Computed properties of Ti3Ir3GeSi2 (P-6)

This crystal was modelled from Ti3Co3GeSi2 (P-6; itself made from TiCoSi by substitution) by replacing Co by Ir.

How was it computed?
PBE: plane-wave DFT (VASP), gave the structure
MACE-MPA-0: machine-learned potential, relaxed for itself
r2SCAN: meta-GGA DFT (VASP), at the PBE geometry

Computing times, on virtual CPUs of a shared server
Method | k-points | One run
PBE (VASP) | 6×6×9 | 1.7 min on 2 CPUs
r2SCAN (VASP) | 6×6×9 | 2.4 min on 6 CPUs
MACE-MPA-0 | n/a | under 1 s on 1 CPU
One run is the wall time to compute the 9-atom cell from scratch, at fixed geometry with those k-points, plus any analysis of its bands, orbitals and charges, which differs between methods.

The density of states is a broadened average over interpolated bands, and can be 20% or more from the value at the Fermi level itself.

What does the calculation predict?
Property | Method and value
Formation energy (eV/atom) | PBE gives −0.891, MACE-MPA-0 gives −0.876
Volume per atom (Å³) | PBE gives 14.91, MACE-MPA-0 gives 14.78
Bulk modulus (GPa) | MACE-MPA-0 gives 208
Density of states at E_F (states/eV per atom) | PBE gives 0.73, r2SCAN gives 0.66

It has no band gap in PBE, and the states at the Fermi level are mainly Ti d and Ir d.

What is known of its stability?
At 0 K, MACE-MPA-0 finds it unstable, with imaginary vibration in a supercell of 72 atoms (down to 86i cm⁻¹).

Where are the atoms?
{"space_group": "P-6 (No. 174)", "abc_angstrom": [6.388, 6.388, 3.797], "angles": [90, 90, 120], "sites": [["Si", "1c", 0.3333, 0.6667, 0], ["Si", "1f", 0.6667, 0.3333, 0.5], ["Ti", "3k", 0.0924, 0.3424, 0.5], ["Ir", "3j", 0.6573, 0.0799, 0], ["Ge", "1a", 0, 0, 0]]}